Relaxed structures: TaCo3

Superlattices of TaCo3 and NbCo3 were built with (001) interfaces. Each has n planes of Ta and then n of Nb, and n was varied. Each stands free: its atoms and lattice relaxed, so the two kinds of layer share one in-plane lattice. The two pure crystals are given unstrained, in the same structure.

TaCo3 (Pm-3m), relaxed in r2SCAN (VASP):
{"group": "Pm-3m", "cell": {"a": 3.602}, "sites": [["Co", "3c", 0, 0.5, 0.5], ["Ta", "1a", 0, 0, 0]]}

TaNbCo6 (P4/mmm), 1 + 1 superlattice, relaxed in r2SCAN (VASP):
{"group": "P4/mmm", "cell": {"a": 3.601, "c": 7.203}, "sites": [["Co", "1c", 0.5, 0.5, 0], ["Co", "1d", 0.5, 0.5, 0.5], ["Co", "4i", 0, 0.5, 0.2498], ["Nb", "1a", 0, 0, 0], ["Ta", "1b", 0, 0, 0.5]]}

TaNbCo6 (P4/mmm), 1 + 1 superlattice, relaxed in PBEsol (VASP):
{"group": "P4/mmm", "cell": {"a": 3.585, "c": 7.17}, "sites": [["Co", "1c", 0.5, 0.5, 0], ["Co", "1d", 0.5, 0.5, 0.5], ["Co", "4i", 0, 0.5, 0.2497], ["Nb", "1a", 0, 0, 0], ["Ta", "1b", 0, 0, 0.5]]}

TaNbCo6 (P4/mmm), 2 + 2 superlattice, relaxed in r2SCAN (VASP):
{"group": "P4/mmm", "cell": {"a": 3.602, "c": 14.407}, "sites": [["Co", "2e", 0, 0.5, 0.5], ["Co", "2f", 0, 0.5, 0], ["Co", "2h", 0.5, 0.5, 0.1251], ["Co", "2h", 0.5, 0.5, 0.375], ["Co", "4i", 0, 0.5, 0.2499], ["Nb", "2g", 0, 0, 0.1251], ["Ta", "2g", 0, 0, 0.3751]]}

TaNbCo6 (P4/mmm), 2 + 2 superlattice, relaxed in PBEsol (VASP):
{"group": "P4/mmm", "cell": {"a": 3.585, "c": 14.342}, "sites": [["Co", "2e", 0, 0.5, 0.5], ["Co", "2f", 0, 0.5, 0], ["Co", "2h", 0.5, 0.5, 0.1249], ["Co", "2h", 0.5, 0.5, 0.3749], ["Co", "4i", 0, 0.5, 0.2497], ["Nb", "2g", 0, 0, 0.125], ["Ta", "2g", 0, 0, 0.375]]}
